AlGa3SiO8 (Cm)

This crystal was built from Al4SiO8 (C2/m) by replacing 75% of the Al by Ga in an ordered pattern.

The DFT code relaxed the cell in r2SCAN, with the DFT code's soft PAW datasets, plane waves to 500 eV, Gaussian smearing of 0.02 eV. That geometry also served for the hybrid HSE06. A copy was also relaxed with PBEsol.

Computing times, on virtual CPUs of a shared AMD EPYC server
Method | k-points | One run
r2SCAN | 8×8×8 | 3.1 min on 1 CPU
PBEsol | 8×8×8 | 2.2 min on 1 CPU
r2SCAN+D3(BJ)-ATM | 8×8×8 | 91 s on 1 CPU
HSE06 | 5×5×5 | 86 s on 2 CPUs
HSEsol | 5×5×5 | 84 s on 2 CPUs
One run is the wall time to compute the 13-atom cell from scratch, at fixed geometry with those k-points, plus any analysis of its bands, orbitals and charges, which differs between methods.

The crystal is monoclinic (Cm). Its primitive cell in fractional coordinates:
a, b, c = 2.913, 6.238, 7.638 Å; α, β, γ = 82.92°, 100.99°, 103.5°
O 0.8844 0.4699 0.2989
O 0.1198 0.5397 0.7
O 0.8447 0.9023 0.7872
O 0.1492 0.0908 0.2076
O 0.6479 0.826 0.4698
O 0.3538 0.1656 0.542
O 0.557 0.1817 0.9323
O 0.4399 0.816 0.0638
Ga 0.756 0.1538 0.3583
Ga 0.5424 0.3619 0.723
Ga 0.463 0.6472 0.2788
Al 0.245 0.8479 0.6422
Si 0.9968 0.9974 0.9963

Al has 6 O at 1.86 to 2.01 Å; Si has 6 O at 1.71 to 1.87 Å.

Property | r2SCAN | HSE06 | PBEsol
Band gap (eV) | 3.78 | 4.97 | 2.98
Formation energy (eV/atom) | −2.477 | n/a | −2.330
Volume per atom (Å³) | 10.16 | n/a | 10.23
Mean static permittivity | 9.8 | n/a | 10.2
Bulk modulus (GPa) | n/a | n/a | 177
Harmonic-mean electron mass (m_e) | 0.353 | n/a | 0.332

In r2SCAN the gap is nearly direct; the valence edge is mainly O p; the conduction edge is mainly Ga s and O s.

At 0 K, r2SCAN finds no imaginary vibration at the zone centre.